Relaxed structures: Mn5Ni

A uniaxial stress strained Mn5Ni along [010]. Positive strain is tensile. Indices refer to the conventional cell of the ordered crystal (Amm2). On the hexagonal axes of the simpler crystal in which Mn and Ni aren't told apart, [010] is of the type <11-20>. The atoms and the rest of the lattice relaxed, so that the only stress is the imposed one.

Mn5Ni (Amm2), +1% uniaxial strain along [010], relaxed in r2SCAN (VASP):
{"group": "Amm2", "cell": {"a": 3.93, "b": 2.474, "c": 12.852}, "sites": [["Mn", "2a", 0, 0, 0.0009], ["Mn", "2a", 0, 0, 0.3337], ["Mn", "2a", 0, 0, 0.6648], ["Mn", "2b", 0.5, 0, 0.1083], ["Mn", "2b", 0.5, 0, 0.442], ["Ni", "2b", 0.5, 0, 0.7774]]}

Mn5Ni (Amm2), +1% uniaxial strain along [010], relaxed in PBEsol (GPAW):
{"group": "Amm2", "cell": {"a": 3.928, "b": 2.479, "c": 12.822}, "sites": [["Mn", "2a", 0, 0, 0.3353], ["Mn", "2a", 0, 0, 0.6668], ["Mn", "2a", 0, 0, 0.9997], ["Mn", "2b", 0.5, 0, 0.5574], ["Mn", "2b", 0.5, 0, 0.8915], ["Ni", "2b", 0.5, 0, 0.2223]]}

Mn5Ni (Amm2), +2% uniaxial strain along [010], relaxed in r2SCAN (VASP):
{"group": "Amm2", "cell": {"a": 3.923, "b": 2.498, "c": 12.79}, "sites": [["Mn", "2a", 0, 0, 0.3356], ["Mn", "2a", 0, 0, 0.6669], ["Mn", "2a", 0, 0, 0.9996], ["Mn", "2b", 0.5, 0, 0.5575], ["Mn", "2b", 0.5, 0, 0.8913], ["Ni", "2b", 0.5, 0, 0.2221]]}

Mn5Ni (Amm2), +2% uniaxial strain along [010], relaxed in PBEsol (GPAW):
{"group": "Amm2", "cell": {"a": 3.92, "b": 2.503, "c": 12.771}, "sites": [["Mn", "2a", 0, 0, 0], ["Mn", "2a", 0, 0, 0.3356], ["Mn", "2a", 0, 0, 0.6672], ["Mn", "2b", 0.5, 0, 0.5571], ["Mn", "2b", 0.5, 0, 0.8911], ["Ni", "2b", 0.5, 0, 0.2219]]}

Mn5Ni (Amm2), +3% uniaxial strain along [010], relaxed in r2SCAN (VASP):
{"group": "Amm2", "cell": {"a": 3.916, "b": 2.523, "c": 12.726}, "sites": [["Mn", "2a", 0, 0, 0.0001], ["Mn", "2a", 0, 0, 0.3361], ["Mn", "2a", 0, 0, 0.6674], ["Mn", "2b", 0.5, 0, 0.5571], ["Mn", "2b", 0.5, 0, 0.8907], ["Ni", "2b", 0.5, 0, 0.2217]]}

Mn5Ni (Amm2), +3% uniaxial strain along [010], relaxed in PBEsol (GPAW):
{"group": "Amm2", "cell": {"a": 3.912, "b": 2.528, "c": 12.717}, "sites": [["Mn", "2a", 0, 0, 0.0004], ["Mn", "2a", 0, 0, 0.336], ["Mn", "2a", 0, 0, 0.6677], ["Mn", "2b", 0.5, 0, 0.5567], ["Mn", "2b", 0.5, 0, 0.8907], ["Ni", "2b", 0.5, 0, 0.2215]]}

Mn5Ni (Amm2), +3% uniaxial strain along [010], other dimensions held, relaxed in r2SCAN (VASP):
{"group": "Amm2", "cell": {"a": 3.937, "b": 2.523, "c": 12.915}, "sites": [["Mn", "2a", 0, 0, 0.3358], ["Mn", "2a", 0, 0, 0.6666], ["Mn", "2a", 0, 0, 0.9994], ["Mn", "2b", 0.5, 0, 0.5576], ["Mn", "2b", 0.5, 0, 0.8915], ["Ni", "2b", 0.5, 0, 0.2221]]}

Mn5Ni (Amm2), +3% uniaxial strain along [010], other dimensions held, relaxed in PBEsol (GPAW):
{"group": "Amm2", "cell": {"a": 3.935, "b": 2.528, "c": 12.878}, "sites": [["Mn", "2a", 0, 0, 0.3358], ["Mn", "2a", 0, 0, 0.6671], ["Mn", "2a", 0, 0, 0], ["Mn", "2b", 0.5, 0, 0.5571], ["Mn", "2b", 0.5, 0, 0.8912], ["Ni", "2b", 0.5, 0, 0.2218]]}
